Relaxed structures: Si5C3

The amount of Sb in Si5C3 was varied, by putting it in place of one Si atom (4-fold site) in cells of 64, 40 and 16 atoms. In each cell the atoms and the lattice relaxed.

Si5C3 (I-42m), relaxed in LDA (VASP):
{"group": "I-42m", "cell": {"a": 4.625, "c": 9.145}, "sites": [["C", "2b", 0, 0, 0.5], ["C", "4d", 0, 0.5, 0.25], ["Si", "2a", 0, 0, 0], ["Si", "8i", 0.2199, 0.2199, 0.364]]}

Si5C3 (I-42m), relaxed in r2SCAN+SOC (our DFT code):
{"group": "I-42m", "cell": {"a": 4.648, "c": 9.21}, "sites": [["C", "2b", 0, 0, 0.5], ["C", "4d", 0, 0.5, 0.25], ["Si", "2a", 0, 0, 0], ["Si", "8i", 0.2209, 0.2209, 0.3646]]}

Sb substituting for Si (4-fold site) in Si5C3 (I-42m), 2.5% Sb, relaxed in r2SCAN (our DFT code):
{"group": "I-42m", "cell": {"a": 9.332, "c": 18.428}, "sites": [["C", "4d", 0, 0.5, 0.25], ["C", "4e", 0, 0, 0.2503], ["C", "8i", 0.2485, 0.2485, 0.5], ["C", "16j", 0.0003, 0.2516, 0.1258], ["C", "16j", 0.0006, 0.2498, 0.3749], ["Sb", "2a", 0, 0, 0], ["Si", "2b", 0, 0, 0.5], ["Si", "4c", 0, 0.5, 0], ["Si", "8i", 0.1106, 0.1106, 0.8172], ["Si", "8i", 0.1109, 0.1109, 0.3178], ["Si", "8i", 0.1387, 0.1387, 0.5684], ["Si", "8i", 0.15, 0.15, 0.0732], ["Si", "8i", 0.25, 0.25, 0.7499], ["Si", "16j", 0.1092, 0.3888, 0.6827], ["Si", "16j", 0.1392, 0.3598, 0.432]]}

Sb substituting for Si (4-fold site) in Si5C3 (I-42m), 2.5% Sb, relaxed in PBEsol (our DFT code):
{"group": "I-42m", "cell": {"a": 9.324, "c": 18.35}, "sites": [["C", "4d", 0, 0.5, 0.25], ["C", "4e", 0, 0, 0.2502], ["C", "8i", 0.2485, 0.2485, 0.5], ["C", "16j", 0, 0.2515, 0.1259], ["C", "16j", 0.0006, 0.2498, 0.3749], ["Sb", "2a", 0, 0, 0], ["Si", "2b", 0, 0, 0.5], ["Si", "4c", 0, 0.5, 0], ["Si", "8i", 0.1101, 0.1101, 0.8175], ["Si", "8i", 0.1103, 0.1103, 0.318], ["Si", "8i", 0.1391, 0.1391, 0.5687], ["Si", "8i", 0.1506, 0.1506, 0.0737], ["Si", "8i", 0.2499, 0.2499, 0.2498], ["Si", "16j", 0.1086, 0.3894, 0.6823], ["Si", "16j", 0.1398, 0.3593, 0.4318]]}

Sb substituting for Si (4-fold site) in Si5C3 (I-42m), 2.5% Sb, relaxed in r2SCAN+SOC (our DFT code):
{"group": "I-42m", "cell": {"a": 9.332, "c": 18.428}, "sites": [["C", "4d", 0, 0.5, 0.25], ["C", "4e", 0, 0, 0.2503], ["C", "8i", 0.2485, 0.2485, 0.5], ["C", "16j", 0.0003, 0.2515, 0.1258], ["C", "16j", 0.0005, 0.2498, 0.3749], ["Sb", "2a", 0, 0, 0], ["Si", "2b", 0, 0, 0.5], ["Si", "4c", 0, 0.5, 0], ["Si", "8i", 0.1106, 0.1106, 0.8172], ["Si", "8i", 0.1109, 0.1109, 0.3178], ["Si", "8i", 0.1387, 0.1387, 0.5684], ["Si", "8i", 0.15, 0.15, 0.0731], ["Si", "8i", 0.25, 0.25, 0.7499], ["Si", "16j", 0.1092, 0.3888, 0.6827], ["Si", "16j", 0.1392, 0.3598, 0.432]]}

Sb substituting for Si (4-fold site) in Si5C3 (I-42m), 2.5% Sb, relaxed in HSE06 (our DFT code):
{"group": "I-42m", "cell": {"a": 9.315, "c": 18.356}, "sites": [["C", "4d", 0, 0.5, 0.25], ["C", "4e", 0, 0, 0.2503], ["C", "8i", 0.2486, 0.2486, 0.5001], ["C", "16j", 0.0002, 0.2515, 0.1259], ["C", "16j", 0.0005, 0.2498, 0.3749], ["Sb", "2a", 0, 0, 0], ["Si", "2b", 0, 0, 0.5], ["Si", "4c", 0, 0.5, 0], ["Si", "8i", 0.1101, 0.1101, 0.8174], ["Si", "8i", 0.1104, 0.1104, 0.3179], ["Si", "8i", 0.1385, 0.1385, 0.5685], ["Si", "8i", 0.1496, 0.1496, 0.0732], ["Si", "8i", 0.25, 0.25, 0.2499], ["Si", "16j", 0.1087, 0.3892, 0.6825], ["Si", "16j", 0.1392, 0.3598, 0.432]]}

Sb substituting for Si (4-fold site) in Si5C3 (I-42m), 4% Sb, relaxed in r2SCAN (our DFT code):
{"group": "I-4", "cell": {"a": 10.463, "c": 9.208}, "sites": [["C", "2b", 0, 0, 0.5], ["C", "2c", 0, 0.5, 0.25], ["C", "2d", 0, 0.5, 0.75], ["C", "8g", 0.0994, 0.6984, 0], ["C", "8g", 0.1002, 0.2006, 0.2518], ["C", "8g", 0.1009, 0.2012, 0.7479], ["Sb", "2a", 0, 0, 0], ["Si", "8g", 0.0328, 0.3447, 0.8635], ["Si", "8g", 0.0439, 0.8676, 0.6346], ["Si", "8g", 0.0599, 0.8206, 0.1466], ["Si", "8g", 0.0661, 0.3562, 0.3649], ["Si", "8g", 0.1011, 0.7001, 0.5004], ["Si", "8g", 0.2312, 0.7445, 0.8653]]}

Sb substituting for Si (4-fold site) in Si5C3 (I-42m), 4% Sb, relaxed in PBEsol (our DFT code):
{"group": "I-4", "cell": {"a": 10.454, "c": 9.167}, "sites": [["C", "2b", 0, 0, 0.5], ["C", "2c", 0, 0.5, 0.25], ["C", "2d", 0, 0.5, 0.75], ["C", "8g", 0.0993, 0.6984, 0], ["C", "8g", 0.1004, 0.2004, 0.2519], ["C", "8g", 0.1007, 0.2013, 0.7479], ["Sb", "2a", 0, 0, 0], ["Si", "8g", 0.0322, 0.3445, 0.8629], ["Si", "8g", 0.0437, 0.8681, 0.6352], ["Si", "8g", 0.0601, 0.8198, 0.1476], ["Si", "8g", 0.0667, 0.3564, 0.3644], ["Si", "8g", 0.1012, 0.7001, 0.5002], ["Si", "8g", 0.2304, 0.7443, 0.8646]]}

Sb substituting for Si (4-fold site) in Si5C3 (I-42m), 4% Sb, relaxed in r2SCAN+SOC (our DFT code):
{"group": "I-4", "cell": {"a": 10.463, "c": 9.208}, "sites": [["C", "2b", 0, 0, 0.5], ["C", "2c", 0, 0.5, 0.25], ["C", "2d", 0, 0.5, 0.75], ["C", "8g", 0.0994, 0.6984, 0], ["C", "8g", 0.1002, 0.2005, 0.2518], ["C", "8g", 0.1009, 0.2011, 0.748], ["Sb", "2a", 0, 0, 0], ["Si", "8g", 0.0328, 0.3447, 0.8635], ["Si", "8g", 0.0439, 0.8676, 0.6346], ["Si", "8g", 0.0598, 0.8206, 0.1466], ["Si", "8g", 0.0661, 0.3562, 0.3649], ["Si", "8g", 0.1011, 0.7001, 0.5004], ["Si", "8g", 0.2312, 0.7445, 0.8653]]}

Sb substituting for Si (4-fold site) in Si5C3 (I-42m), 10% Sb, relaxed in r2SCAN (VASP) (doubtful):
16
Lattice="-2.3494 2.3494 -4.6343 2.3494 -2.3494 -4.6343 -4.736 -4.736 0" pbc="T T T"
C -2.368 -2.368 -9.262
Sb 0 0 -9.198
Si -3.682 -3.682 -5.91
Si -1.054 -1.054 -5.91
Si -2.368 -2.368 -4.655
C 0 0 -4.712
Si -1.06 -3.676 -3.395
Si -3.676 -1.06 -3.395
Si 0.9 -0.9 -3.253
Si -0.9 0.9 -3.253
C -2.356 -4.695 -2.323
C -4.695 -2.356 -2.323
C -0.041 -2.38 -2.323
C -2.38 -0.041 -2.323
Si -3.337 -3.337 -1.321
Si -1.399 -1.399 -1.321

Sb substituting for Si (4-fold site) in Si5C3 (I-42m), 10% Sb, relaxed in PBEsol (our DFT code):
16
Lattice="-2.3575 2.3575 -4.5925 2.3575 -2.3575 -4.5925 -4.7233 -4.7233 0" pbc="T T T"
C -2.362 -2.362 -9.169
C -2.355 -4.702 -6.889
C -4.702 -2.355 -6.889
C -0.021 -2.368 -6.889
C -2.368 -0.021 -6.889
Si -3.681 -3.681 -5.841
Si -1.042 -1.042 -5.841
Si -2.362 -2.362 -4.588
C 0 0 -4.606
Si -1.035 -3.688 -3.348
Si -3.688 -1.035 -3.348
Si 0.948 -0.948 -3.237
Si -0.948 0.948 -3.237
Si -3.295 -3.295 -1.35
Si -1.428 -1.428 -1.35
Sb 0 0 -0.01

Sb substituting for Si (4-fold site) in Si5C3 (I-42m), 10% Sb, relaxed in LDA (VASP):
16
Lattice="-2.3494 2.3494 -4.5774 2.3494 -2.3494 -4.5774 -4.7055 -4.7055 0" pbc="T T T"
C -2.353 -2.353 -9.138
C -2.345 -4.684 -6.866
C -0.021 -2.36 -6.866
C -4.684 -2.345 -6.866
C -2.36 -0.021 -6.866
Si -3.667 -3.667 -5.821
Si -1.038 -1.038 -5.821
Si -2.353 -2.353 -4.573
C 0 0 -4.59
Si -1.031 -3.675 -3.339
Si -3.675 -1.031 -3.339
Si 0.943 -0.943 -3.225
Si -0.943 0.943 -3.225
Si -3.28 -3.28 -1.346
Si -1.425 -1.425 -1.346
Sb 0 0 -0.01

Sb substituting for Si (4-fold site) in Si5C3 (I-42m), 10% Sb, relaxed in r2SCAN+SOC (our DFT code):
16
Lattice="-2.3495 2.3495 -4.6327 2.3495 -2.3495 -4.6327 -4.735 -4.735 0" pbc="T T T"
C -2.367 -2.367 -9.26
Sb 0 0 -9.198
Si -3.682 -3.682 -5.908
Si -1.053 -1.053 -5.908
Si -2.367 -2.367 -4.653
C 0 0 -4.707
Si -1.058 -3.677 -3.392
Si -3.677 -1.058 -3.392
Si 0.904 -0.904 -3.255
Si -0.904 0.904 -3.255
C -2.357 -4.696 -2.322
C -4.696 -2.357 -2.322
C -0.039 -2.378 -2.322
C -2.378 -0.039 -2.322
Si -3.338 -3.338 -1.32
Si -1.397 -1.397 -1.32
